Relaxed structures: HfAl

Films of HfAl with (11-20) faces were cut to different thicknesses. Each has the bulk's composition, and bare surfaces. The in-plane lattice was held at the bulk's, and all atoms relaxed.

The (11-20) surface of HfAl (P-6m2), 6.1 Å film, relaxed in PBE:
8
Lattice="4.8496 0 0 0 5.3038 0 0 0 17.5932" pbc="T T F"
Hf 2.425 1.017 6.561
Al 0 2.555 6.864
Al 0 5.256 7.93
Hf 2.425 3.547 8.146
Hf 2.425 0.895 9.447
Al 0 2.604 9.663
Al 0 5.207 10.73
Hf 2.425 3.669 11.032

The (11-20) surface of HfAl (P-6m2), 7.7 Å film, relaxed in PBE:
10
Lattice="4.8496 0 0 0 5.3038 0 0 0 19.1243" pbc="T T F"
Hf 2.425 0.95 6.606
Al 0 2.553 6.841
Hf 2.425 3.556 8.084
Al 0 5.272 8.064
Hf 2.425 0.946 9.562
Al 0 2.679 9.562
Hf 2.425 3.556 11.04
Al 0 5.272 11.06
Al 0 2.553 12.284
Hf 2.425 0.95 12.518

The (11-20) surface of HfAl (P-6m2), 9.2 Å film, relaxed in PBE:
12
Lattice="4.8496 0 0 0 5.3038 0 0 0 20.6554" pbc="T T F"
Hf 2.425 0.954 6.555
Al 0 2.528 6.912
Al 0 5.268 8.021
Hf 2.425 3.544 8.115
Hf 2.425 0.95 9.465
Al 0 2.667 9.723
Al 0 0.015 10.933
Hf 2.425 3.602 11.191
Hf 2.425 0.892 12.541
Al 0 2.616 12.634
Al 0 5.18 13.743
Hf 2.425 3.606 14.101

The (11-20) surface of HfAl (P-6m2), 10.7 Å film, relaxed in PBE:
14
Lattice="4.8496 0 0 0 5.3038 0 0 0 22.1864" pbc="T T F"
Hf 2.425 0.928 6.574
Al 0 2.489 6.899
Hf 2.425 3.537 8.09
Al 0 5.241 8.091
Hf 2.425 0.924 9.48
Al 0 2.692 9.685
Al 0 0.071 11.093
Hf 2.425 3.664 11.093
Al 0 2.692 12.501
Hf 2.425 0.924 12.706
Hf 2.425 3.537 14.097
Al 0 5.241 14.096
Al 0 2.489 15.288
Hf 2.425 0.928 15.613
